Relaxed structures: CoSi2

One point defect at a time was put into CoSi2: Co-on-Si antisite; Si-on-Co antisite. The perfect cell has 24 atoms. Its lattice was held, and the atoms relaxed.

A neutral Si-on-Co antisite in CoSi2 (Fm-3m), 24-atom cell, relaxed in LDA (VASP):
{"group": "Fm-3m", "cell": {"a": 10.572}, "sites": [["Co", "4b", 0, 0, 0.5], ["Co", "24d", 0, 0.25, 0.25], ["Si", "4a", 0, 0, 0], ["Si", "32f", 0.123, 0.123, 0.377], ["Si", "32f", 0.1329, 0.1329, 0.1329]]}
